Relaxed structures: In5GaP3As3

One point defect at a time was put into In5GaP3As3: In vacancy (site 4 of 5); Ga interstitial. The perfect cell has 24 atoms. Its lattice was held, and the atoms relaxed.

A neutral In vacancy (site 4 of 5) in In5GaP3As3 (Pmm2), 24-atom cell, relaxed in r2SCAN:
23
Lattice="-4.1855 4.1959 0 -4.1855 -4.1959 0 4.1855 0 17.8413" pbc="T T T"
As -4.189 -0.112 0.057
In -4.189 -2.22 1.59
In -4.189 2.057 1.565
As -2.085 -2.079 3.192
As -2.107 2.117 3.192
Ga -6.284 0.046 4.559
Ga -2.094 0.046 4.559
P -4.189 0.06 5.825
P -0.003 0.12 5.849
In -4.189 2.184 7.267
In -4.189 -1.961 7.411
P -2.011 -1.87 8.831
P -2.182 2.326 8.831
In -1.933 0.263 10.348
In 1.926 0.263 10.348
As -4.189 -0.491 11.697
As -0.003 1.208 12.146
In -0.003 -3.04 13.823
P -2.244 -2.35 14.686
P -1.948 1.846 14.686
In -2.013 -0.25 16.2
In 2.006 -0.25 16.2
As -0.003 4.099 17.777

A neutral In vacancy (site 4 of 5) in In5GaP3As3 (Pmm2), 24-atom cell, relaxed in PBEsol:
23
Lattice="-4.1726 4.1806 0 -4.1726 -4.1806 0 4.1726 0 17.744" pbc="T T T"
As -4.176 -0.118 0.001
In -4.176 2.049 1.515
In -4.176 -2.203 1.563
As -2.073 -2.078 3.159
As -2.106 2.103 3.159
Ga -6.269 0.036 4.539
Ga -2.083 0.036 4.539
P -4.176 0.047 5.803
P -0.003 0.106 5.838
In -4.176 2.154 7.261
In -4.176 -1.96 7.398
P -2.01 -1.882 8.826
P -2.169 2.299 8.826
In -1.874 0.242 10.346
In 1.868 0.242 10.346
As -4.176 -0.47 11.646
As -0.003 1.269 12.252
In -0.003 -2.99 13.731
P -2.283 -2.334 14.524
P -1.896 1.846 14.524
In -2.019 -0.246 16.057
In 2.013 -0.246 16.057
As -0.003 4.1 17.636

A neutral Ga interstitial in In5GaP3As3 (Pmm2), 24-atom cell, relaxed in r2SCAN:
25
Lattice="-4.1855 4.1959 0 -4.1855 -4.1959 0 4.1855 0 17.8413" pbc="T T T"
As -8.314 0 0.003
As -4.243 0 0.003
In -4.185 -2.098 1.681
Ga -2.093 0 1.68
In -4.185 2.098 1.681
As -2.093 -2.155 3.342
As -2.093 2.155 3.342
Ga -2.093 0 4.715
Ga -6.278 0 4.77
P -4.164 0 5.894
P -0.021 0 5.894
In -4.185 -2.098 7.353
In -4.185 2.098 7.353
P -2.093 -2.109 8.797
P -2.093 2.109 8.797
In -2.093 0 10.215
In 2.093 0 10.248
As -4.174 0 11.783
As -0.012 0 11.783
In 0 -2.098 13.315
In 0 2.098 13.315
P -2.093 -2.124 14.777
P -2.093 2.124 14.777
In -2.093 0 16.151
In 2.093 0 16.242

A neutral Ga interstitial in In5GaP3As3 (Pmm2), 24-atom cell, relaxed in PBEsol:
25
Lattice="-4.1726 4.1806 0 -4.1726 -4.1806 0 4.1726 0 17.744" pbc="T T T"
As -8.275 0 0.002
As -4.243 0 0.002
In -4.173 -2.09 1.673
Ga -2.086 0 1.664
In -4.173 2.09 1.673
As -2.086 -2.156 3.328
As -2.086 2.156 3.328
Ga -2.086 0 4.669
Ga -6.259 0 4.753
P -4.149 0 5.863
P -0.024 0 5.863
In -4.173 -2.09 7.314
In -4.173 2.09 7.314
P -2.086 -2.104 8.746
P -2.086 2.104 8.746
In -2.086 0 10.153
In 2.086 0 10.194
As -4.158 0 11.719
As -0.015 0 11.719
In 0 -2.09 13.248
In 0 2.09 13.248
P -2.086 -2.126 14.698
P -2.086 2.126 14.698
In -2.086 0 16.044
In 2.086 0 16.172
